PbSn4HgSe6 (P2/m)

This crystal was derived from PbSn4ZnSe6 (P2/m; itself made from PbSn2Se3 by substitution) by replacing Zn by Hg.

Method
r2SCAN: meta-GGA DFT (VASP), gave the structure
HSE06: hybrid DFT (VASP), at the r2SCAN geometry
PBEsol: plane-wave DFT (VASP), relaxed for itself

Computing times, on virtual CPUs of a shared Intel Xeon server
Method | k-points | One run
r2SCAN (VASP) | 4×8×3 | not given
r2SCAN (GPAW) | 4×8×3 | 18 min on 8 CPUs
PBEsol (VASP) | 4×8×3 | not given
LAK (VASP) | 4×8×3 | not given
MS-PBEl (VASP) | 4×8×3 | not given
HSE06 (VASP) | 4×8×4 | not given
One run is the wall time to compute the 12-atom cell from scratch, at fixed geometry with those k-points, plus any analysis of its bands, orbitals and charges, which differs between methods. HSE06 (VASP) takes its exact exchange from every second k-point along each axis.

HSE06 tends to make a metal's bands too wide and its moments too large, so a GGA is often nearer to measurement. The density of states is a broadened average over interpolated bands, and can be 20% or more from the value at the Fermi level itself.

Structure
The crystal is monoclinic (P2/m). Its primitive cell in JSON:
{"lattice_angstrom": [[7.3618, 0.0, 0.0588], [0.0, 4.2464, 0.0], [0.0819, 0.0, 10.383]], "species": ["Hg", "Se", "Se", "Se", "Se", "Se", "Se", "Sn", "Sn", "Sn", "Sn", "Pb"], "fractional": [[0.5, 0.5, 0.0], [0.3428, 0.0, 0.1639], [0.164, 0.5, 0.8248], [0.0, 0.0, 0.5], [0.836, 0.5, 0.1752], [0.6572, 0.0, 0.8361], [0.5, 0.5, 0.5], [0.3336, 0.0, 0.665], [0.1684, 0.5, 0.3291], [0.8316, 0.5, 0.6709], [0.6664, 0.0, 0.335], [0.0, 0.0, 0.0]]}

Properties
Property | Method and value
Formation energy (eV/atom) | r2SCAN gives −0.396, PBEsol gives −0.394
Volume per atom (Å³) | r2SCAN gives 27.05, PBEsol gives 26.10
Density of states within 0.4 eV of E_F (states/eV per atom) | r2SCAN gives 0.22, HSE06 gives 0.14, PBEsol gives 0.27

It has no band gap in r2SCAN. It has none in HSE06 either.

Stability
At 0 K, the machine-learned potential PET-OMat-S finds a vibration that is very soft or unstable.